Relaxed structures: GaAl5P6

One point defect at a time was put into GaAl5P6: Al vacancy (site 1 of 5); H interstitial. The perfect cell has 36 atoms. Its lattice was held, and the atoms relaxed.

GaAl5P6 (Cm), relaxed in PBE (VASP):
{"group": "Cm", "cell": {"a": 14.433, "b": 3.887, "c": 9.274, "beta": 105.7}, "sites": [["Al", "2a", 0.111, 0, 0.222], ["Al", "2a", 0.2223, 0.5, 0.9444], ["Al", "2a", 0.2779, 0.5, 0.5557], ["Al", "2a", 0.389, 0, 0.2779], ["Al", "2a", 0.4443, 0, 0.889], ["Ga", "2a", 0.0559, 0, 0.6108], ["P", "2a", 0.0138, 0.5, 0.1529], ["P", "2a", 0.0694, 0.5, 0.7645], ["P", "2a", 0.1809, 0, 0.4857], ["P", "2a", 0.236, 0, 0.0972], ["P", "2a", 0.3472, 0.5, 0.8196], ["P", "2a", 0.4025, 0.5, 0.4303]]}

A neutral Al vacancy (site 1 of 5) in GaAl5P6 (Cm), 36-atom cell, spin-polarized, relaxed in PBE (VASP):
35
Lattice="-2.5058 0 8.9289 -7.2164 -5.8299 0.0031 7.2164 -5.8299 -0.0031" pbc="T T T"
P 3.169 -7.773 0.861
P -4.054 -5.819 0.875
P 3.162 -3.897 0.872
P -0.179 -1.943 1.324
P -0.187 -9.71 1.37
P -0.187 -5.836 1.37
Al 1.057 -7.773 1.974
Al -6.187 -5.841 1.959
Al 1.03 -3.876 1.956
Al -2.3 -9.713 2.484
Al -2.3 -5.833 2.484
Al -2.261 -1.943 2.458
P 4.725 -5.831 3.832
P -2.492 -3.885 3.835
P -2.499 -7.773 3.85
P 1.386 -7.773 4.331
P -5.837 -5.83 4.347
P 1.38 -3.886 4.344
Al -4.613 -7.773 4.973
Al 2.629 -5.852 4.986
Al -4.588 -3.865 4.989
Ga -0.728 -7.773 5.451
Ga -7.968 -5.831 5.47
Ga -0.752 -3.886 5.467
P -0.914 -9.709 6.831
P -0.914 -5.837 6.831
P -0.916 -1.943 6.823
P -4.275 -7.773 7.328
P 2.986 -5.864 7.322
P -4.23 -3.852 7.326
Al -3.033 -9.75 7.942
Al -3.033 -5.797 7.942
Al 0.882 -5.831 8.411
Al -6.335 -3.885 8.414
Al -6.402 -7.773 8.453

A neutral H interstitial in GaAl5P6 (Cm), 36-atom cell, relaxed in PBE (VASP):
37
Lattice="-2.5058 0 8.9289 -7.2164 -5.8299 0.0031 7.2164 -5.8299 -0.0031" pbc="T T T"
P -4.039 -5.811 0.846
P 3.166 -3.863 0.825
P 3.179 -7.777 0.874
P -0.188 -9.682 1.346
P -0.178 -1.897 1.329
P -0.182 -5.796 1.393
Al 1.057 -3.837 1.922
Al 1.052 -7.748 1.959
Al -6.158 -5.789 1.952
Al -2.31 -9.676 2.459
Al -2.294 -5.796 2.469
Al -2.289 -1.893 2.455
P -2.471 -7.732 3.825
P 4.723 -5.785 3.818
P -2.526 -3.831 3.774
P 1.402 -7.737 4.317
P -5.818 -5.781 4.306
P 1.454 -3.811 4.254
Al -4.577 -7.706 4.926
Al 2.606 -5.789 4.941
Al -4.598 -3.843 4.952
Ga -0.687 -3.523 5.191
Ga -0.708 -7.828 5.41
Ga -7.938 -5.768 5.428
H -0.878 -4.931 6.216
P -0.905 -9.704 6.821
P -0.924 -1.848 6.807
P -0.95 -6.189 7.076
P -4.295 -7.778 7.284
P 2.96 -5.796 7.289
P -4.223 -3.884 7.298
Al -3.024 -9.681 7.921
Al -3.041 -1.912 7.902
Al -3.101 -5.876 8.001
Al -6.384 -7.752 8.401
Al -6.349 -3.866 8.411
Al 0.901 -5.846 8.478
